Relaxed structures: MoPd5

The outermost plane of Pd on both faces of a (10-10) film of MoPd5 was replaced by Ni, Ag or Pt. The film has 12 atoms in its cell. They relaxed, at the in-plane lattice that an earlier step gave it.

A (10-10) film of MoPd5, about 8 Å thick ({11-20} on the underlying hexagonal axes), relaxed in PBEsol (VASP):
12
Lattice="4.7631 0 0 0 4.4344 0 0 0 19.875" pbc="T T F"
Pd 4.744 0 6.562
Pd 1.608 2.217 6.571
Pd 3.937 2.217 7.827
Mo 2.391 0 7.922
Pd 0.017 0 9.262
Pd 1.592 2.217 9.263
Pd 2.398 0 10.613
Pd 3.973 2.217 10.612
Mo 0.01 0 11.953
Pd 1.556 2.217 12.048
Pd 2.363 0 13.313
Pd 3.99 2.217 13.304

A (10-10) film of MoPd5, about 8 Å thick ({11-20} on the underlying hexagonal axes), with Ni for the outermost Pd, spin-polarized, relaxed in PBEsol (VASP):
12
Lattice="4.7631 0 0 0 4.4344 0 0 0 19.7519" pbc="T T F"
Ni 0.218 0 6.705
Ni 1.489 2.217 6.766
Pd 3.904 2.217 7.649
Mo 2.349 0 7.851
Pd 4.747 0 9.178
Pd 1.583 2.217 9.24
Pd 3.964 2.217 10.512
Pd 2.365 0 10.574
Mo 4.731 0 11.901
Pd 1.522 2.217 12.103
Ni 2.599 0 13.047
Ni 3.87 2.217 12.986

A (10-10) film of MoPd5, about 8 Å thick ({11-20} on the underlying hexagonal axes), with Ag for the outermost Pd, relaxed in PBEsol (VASP):
12
Lattice="4.7631 0 0 0 4.4344 0 0 0 19.7519" pbc="T T F"
Ag 4.734 0 6.298
Ag 1.597 2.217 6.371
Pd 3.91 2.217 7.708
Mo 2.423 0 7.975
Pd 0.008 0 9.108
Pd 1.617 2.217 9.19
Pd 2.39 0 10.644
Pd 3.999 2.217 10.562
Mo 0.041 0 11.777
Pd 1.529 2.217 12.043
Ag 3.979 2.217 13.381
Ag 2.353 0 13.454

A (10-10) film of MoPd5, about 8 Å thick ({11-20} on the underlying hexagonal axes), with Pt for the outermost Pd, relaxed in PBEsol (VASP):
12
Lattice="4.7631 0 0 0 4.4344 0 0 0 19.7519" pbc="T T F"
Pt 0.03 0 6.518
Pt 1.581 2.217 6.528
Mo 2.4 0 7.788
Pd 3.932 2.217 7.755
Pd 4.752 0 9.221
Pd 1.595 2.217 9.212
Pd 2.37 0 10.53
Pd 3.977 2.217 10.539
Mo 0.018 0 11.964
Pd 1.55 2.217 11.997
Pt 2.411 0 13.234
Pt 3.963 2.217 13.224
